Relaxed structures: ScAlCTe

Films of ScAlCTe with (11-20) faces were cut to different thicknesses. Each has the bulk's composition, and bare surfaces. Indices refer to the conventional cell of the ordered crystal (R3m). The in-plane lattice was held at the bulk's, and all atoms relaxed.

ScAlCTe (R3m), relaxed in PBEsol (VASP):
{"group": "R3m", "cell": {"a": 3.799, "c": 20.519}, "sites": [["Al", "3a", 0, 0, 0.0962], ["C", "3a", 0, 0, 0.0042], ["Sc", "3a", 0, 0, 0.6477], ["Te", "3a", 0, 0, 0.5019]]}

The (11-20) surface of ScAlCTe (R3m), 3.8 Å film, relaxed in PBEsol (VASP):
8
Lattice="7.1828 0.0002 0 -2.0096 6.2659 0 0 0 14.8996" pbc="T T F"
Te 3.704 1.274 6.041
Al 1.42 0.998 7.252
Sc 5.111 3.347 7.408
C -1.182 5.347 7.39
Sc 6.115 0.214 7.492
C -0.177 2.214 7.509
Al 0.415 4.131 7.647
Te 2.699 4.407 8.859

The (11-20) surface of ScAlCTe (R3m), 7.6 Å film, relaxed in PBEsol (VASP):
16
Lattice="7.1828 0.0002 0 -2.0096 6.2659 0 0 0 18.6989" pbc="T T F"
Te 3.457 0.066 5.951
Sc 6.264 0.964 6.807
Al 0.801 3.942 6.766
C -0.778 2.997 6.924
Al 1.981 0.553 8.174
C -1.832 6.257 8.314
Te 2.702 3.114 8.43
Sc 5.512 4.037 8.526
Sc 6.517 0.904 10.172
Te 1.697 6.247 10.269
C -0.827 3.124 10.385
Al 0.976 3.686 10.525
C -1.783 6.13 11.775
Al 1.806 0.809 11.933
Sc 5.259 4.097 11.891
Te 2.452 3.199 12.748

The (11-20) surface of ScAlCTe (R3m), 11.4 Å film, relaxed in PBEsol (VASP):
24
Lattice="7.1828 0.0002 0 -2.0096 6.2659 0 0 0 22.4982" pbc="T T F"
Te 3.313 0.03 5.854
Al 0.638 3.927 6.694
C -0.894 2.948 7.018
Sc 6.034 0.924 7.068
Al 1.925 0.575 8.102
Te 2.693 3.132 8.187
C -1.849 6.248 8.448
Sc 5.48 4.026 8.65
Te 3.767 0.075 10.116
Sc 6.66 0.963 10.321
Al 1.094 3.748 10.297
C -0.696 3.167 10.425
C 0.309 0.034 12.073
Al 2.099 0.615 12.201
Sc 5.655 4.096 12.177
Te 2.762 3.208 12.382
Sc 6.484 0.893 13.849
C -0.845 3.115 14.05
Te 1.689 6.265 14.311
Al 0.92 3.708 14.396
Sc 5.029 4.057 15.43
C -1.899 6.081 15.48
Al 1.643 0.794 15.804
Te 2.308 3.163 16.644

The (11-20) surface of ScAlCTe (R3m), 15.2 Å film, relaxed in PBEsol (VASP):
32
Lattice="7.1828 0.0002 0 -2.0096 6.2659 0 0 0 26.2975" pbc="T T F"
Te 1.078 6.203 5.823
Al 0.375 3.865 6.714
C 6.089 2.837 7.173
Sc 5.733 0.828 7.35
Te 2.576 3.109 8.022
Al 1.744 0.563 8.053
C -1.964 6.184 8.58
Sc 5.343 3.961 8.805
Te 3.793 0.111 9.959
Al 1.089 3.762 10.173
Sc 6.691 0.964 10.47
C -0.667 3.17 10.516
Al 2.269 0.729 12.122
Te 2.935 3.31 12.129
C 0.497 0.104 12.198
Sc 5.815 4.16 12.301
Sc 6.82 1.028 13.997
C -0.508 3.237 14.099
Te 3.94 0.177 14.168
Al 1.264 3.862 14.175
C 0.338 0.037 15.781
Sc 5.686 4.097 15.828
Al 2.093 0.629 16.124
Te 2.788 3.244 16.339
Sc 6.347 0.828 17.493
C -0.959 3.052 17.717
Al 0.739 3.696 18.245
Te 1.571 6.242 18.275
Sc 4.728 3.961 18.947
C 5.084 5.97 19.125
Al 1.38 0.732 19.583
Te 2.083 3.07 20.474
